Relaxed structures: TiAu

Hydrostatic pressure was applied to TiAu. The atoms and the lattice relaxed at each pressure.

TiAu (Pm-3m), spin-polarized, unstable to distortion according to a learned potential, relaxed in r2SCAN (VASP):
{"group": "Pm-3m", "cell": {"a": 3.259}, "sites": [["Au", "1b", 0.5, 0.5, 0.5], ["Ti", "1a", 0, 0, 0]]}

TiAu (Pm-3m), spin-polarized, unstable to distortion according to a learned potential, relaxed in LDA (Quantum ESPRESSO) (doubtful):
{"group": "Pm-3m", "cell": {"a": 3.187}, "sites": [["Au", "1b", 0.5, 0.5, 0.5], ["Ti", "1a", 0, 0, 0]]}

TiAu (Pm-3m), spin-polarized, unstable to distortion according to a learned potential, relaxed in r2SCAN+rVV10 (VASP):
{"group": "Pm-3m", "cell": {"a": 3.248}, "sites": [["Au", "1b", 0.5, 0.5, 0.5], ["Ti", "1a", 0, 0, 0]]}

TiAu (Pm-3m), spin-polarized, unstable to distortion according to a learned potential, relaxed in MS0 (VASP):
{"group": "Pm-3m", "cell": {"a": 3.242}, "sites": [["Au", "1b", 0.5, 0.5, 0.5], ["Ti", "1a", 0, 0, 0]]}

TiAu (Pm-3m), spin-polarized, unstable to distortion according to a learned potential, relaxed in AM05 (SIESTA) (doubtful):
{"group": "Pm-3m", "cell": {"a": 3.214}, "sites": [["Au", "1b", 0.5, 0.5, 0.5], ["Ti", "1a", 0, 0, 0]]}

TiAu (Pm-3m), at 2.5 GPa, spin-polarized, relaxed in r2SCAN (VASP):
{"group": "Pm-3m", "cell": {"a": 3.241}, "sites": [["Au", "1b", 0.5, 0.5, 0.5], ["Ti", "1a", 0, 0, 0]]}

TiAu (Pm-3m), at 2.5 GPa, spin-polarized, relaxed in PBEsol (VASP):
{"group": "Pm-3m", "cell": {"a": 3.204}, "sites": [["Au", "1b", 0.5, 0.5, 0.5], ["Ti", "1a", 0, 0, 0]]}

TiAu (Pm-3m), at 2.5 GPa, spin-polarized, relaxed in LDA (Quantum ESPRESSO) (doubtful):
{"group": "Pm-3m", "cell": {"a": 3.172}, "sites": [["Au", "1b", 0.5, 0.5, 0.5], ["Ti", "1a", 0, 0, 0]]}

TiAu (Pm-3m), at 2.5 GPa, spin-polarized, relaxed in r2SCAN+rVV10 (VASP):
{"group": "Pm-3m", "cell": {"a": 3.231}, "sites": [["Au", "1b", 0.5, 0.5, 0.5], ["Ti", "1a", 0, 0, 0]]}

TiAu (Pm-3m), at 2.5 GPa, spin-polarized, relaxed in MS0 (VASP):
{"group": "Pm-3m", "cell": {"a": 3.225}, "sites": [["Au", "1b", 0.5, 0.5, 0.5], ["Ti", "1a", 0, 0, 0]]}

TiAu (Pm-3m), at 2.5 GPa, spin-polarized, relaxed in AM05 (SIESTA) (doubtful):
{"group": "Pm-3m", "cell": {"a": 3.199}, "sites": [["Au", "1b", 0.5, 0.5, 0.5], ["Ti", "1a", 0, 0, 0]]}

TiAu (Pm-3m), at 5 GPa, spin-polarized, relaxed in r2SCAN (VASP):
{"group": "Pm-3m", "cell": {"a": 3.225}, "sites": [["Au", "1b", 0.5, 0.5, 0.5], ["Ti", "1a", 0, 0, 0]]}

TiAu (Pm-3m), at 5 GPa, spin-polarized, relaxed in PBEsol (VASP):
{"group": "Pm-3m", "cell": {"a": 3.187}, "sites": [["Au", "1b", 0.5, 0.5, 0.5], ["Ti", "1a", 0, 0, 0]]}

TiAu (Pm-3m), at 5 GPa, spin-polarized, relaxed in LDA (Quantum ESPRESSO):
{"group": "Pm-3m", "cell": {"a": 3.158}, "sites": [["Au", "1b", 0.5, 0.5, 0.5], ["Ti", "1a", 0, 0, 0]]}

TiAu (Pm-3m), at 5 GPa, spin-polarized, relaxed in r2SCAN+rVV10 (VASP):
{"group": "Pm-3m", "cell": {"a": 3.215}, "sites": [["Au", "1b", 0.5, 0.5, 0.5], ["Ti", "1a", 0, 0, 0]]}

TiAu (Pm-3m), at 5 GPa, spin-polarized, relaxed in MS0 (VASP):
{"group": "Pm-3m", "cell": {"a": 3.209}, "sites": [["Au", "1b", 0.5, 0.5, 0.5], ["Ti", "1a", 0, 0, 0]]}

TiAu (Pm-3m), at 5 GPa, spin-polarized, relaxed in AM05 (SIESTA):
{"group": "Pm-3m", "cell": {"a": 3.183}, "sites": [["Au", "1b", 0.5, 0.5, 0.5], ["Ti", "1a", 0, 0, 0]]}

TiAu (Pm-3m), at 7.5 GPa, spin-polarized, relaxed in r2SCAN (VASP):
{"group": "Pm-3m", "cell": {"a": 3.209}, "sites": [["Au", "1b", 0.5, 0.5, 0.5], ["Ti", "1a", 0, 0, 0]]}

TiAu (Pm-3m), at 7.5 GPa, spin-polarized, relaxed in PBEsol (VASP):
{"group": "Pm-3m", "cell": {"a": 3.172}, "sites": [["Au", "1b", 0.5, 0.5, 0.5], ["Ti", "1a", 0, 0, 0]]}

TiAu (Pm-3m), at 7.5 GPa, spin-polarized, relaxed in LDA (Quantum ESPRESSO):
{"group": "Pm-3m", "cell": {"a": 3.145}, "sites": [["Au", "1b", 0.5, 0.5, 0.5], ["Ti", "1a", 0, 0, 0]]}

TiAu (Pm-3m), at 7.5 GPa, spin-polarized, relaxed in r2SCAN+rVV10 (VASP):
{"group": "Pm-3m", "cell": {"a": 3.201}, "sites": [["Au", "1b", 0.5, 0.5, 0.5], ["Ti", "1a", 0, 0, 0]]}

TiAu (Pm-3m), at 7.5 GPa, spin-polarized, relaxed in MS0 (VASP):
{"group": "Pm-3m", "cell": {"a": 3.195}, "sites": [["Au", "1b", 0.5, 0.5, 0.5], ["Ti", "1a", 0, 0, 0]]}

TiAu (Pm-3m), at 7.5 GPa, spin-polarized, relaxed in AM05 (SIESTA):
{"group": "Pm-3m", "cell": {"a": 3.17}, "sites": [["Au", "1b", 0.5, 0.5, 0.5], ["Ti", "1a", 0, 0, 0]]}
